Relaxed structures: ZnO

A uniaxial stress strained ZnO along [111]. Positive strain is tensile. The atoms and the rest of the lattice relaxed, so that the only stress is the imposed one.

ZnO (F-43m), +1.5% uniaxial strain along [111], relaxed in PBEsol (VASP):
{"group": "R3m", "cell": {"a": 3.209, "c": 8.014}, "sites": [["O", "3a", 0, 0, 0.2485], ["Zn", "3a", 0, 0, 0.0015]]}

ZnO (F-43m), +3% uniaxial strain along [111], relaxed in PBEsol (VASP):
{"group": "R3m", "cell": {"a": 3.194, "c": 8.133}, "sites": [["O", "3a", 0, 0, 0.7529], ["Zn", "3a", 0, 0, 0.9971]]}

ZnO (F-43m), +3% uniaxial strain along [111], other dimensions held, relaxed in PBEsol (VASP):
{"group": "R3m", "cell": {"a": 3.223, "c": 8.133}, "sites": [["O", "3a", 0, 0, 0.7521], ["Zn", "3a", 0, 0, 0.9979]]}
